Relaxed structures: Al3PN2

A uniaxial stress strained Al3PN2 along [001]. Positive strain is tensile. Indices refer to the conventional cell of the ordered crystal (Cmc21). The atoms and the rest of the lattice relaxed, so that the only stress is the imposed one.

Al3PN2 (Cmc21), -1.5% uniaxial strain along [001], relaxed in PBE (VASP):
{"group": "Cmc2_1", "cell": {"a": 10.234, "b": 5.815, "c": 5.292}, "sites": [["Al", "4a", 0, 0.2715, 0.5601], ["Al", "8b", 0.1925, 0.1466, 0.9766], ["N", "8b", 0.1768, 0.1553, 0.6162], ["P", "4a", 0, 0.324, 0.1144]]}

Al3PN2 (Cmc21), -3% uniaxial strain along [001], relaxed in PBE (VASP):
{"group": "Cmc2_1", "cell": {"a": 10.279, "b": 5.832, "c": 5.211}, "sites": [["Al", "4a", 0, 0.2708, 0.9359], ["Al", "8b", 0.1926, 0.1467, 0.5221], ["N", "8b", 0.1769, 0.1552, 0.8857], ["P", "4a", 0, 0.3242, 0.3886]]}

Al3PN2 (Cmc21), -4.5% uniaxial strain along [001], relaxed in PBE (VASP):
{"group": "Cmc2_1", "cell": {"a": 10.326, "b": 5.851, "c": 5.131}, "sites": [["Al", "4a", 0, 0.2701, 0.9316], ["Al", "8b", 0.1926, 0.1468, 0.5204], ["N", "8b", 0.1771, 0.1551, 0.8879], ["P", "4a", 0, 0.3244, 0.3917]]}

Al3PN2 (Cmc21), -4.5% uniaxial strain along [001], other dimensions held, relaxed in PBE (VASP):
{"group": "Cmc2_1", "cell": {"a": 10.195, "b": 5.8, "c": 5.131}, "sites": [["Al", "4a", 0, 0.27, 0.5673], ["Al", "8b", 0.1927, 0.1467, 0.9786], ["N", "8b", 0.177, 0.1548, 0.6128], ["P", "4a", 0, 0.3251, 0.1099]]}
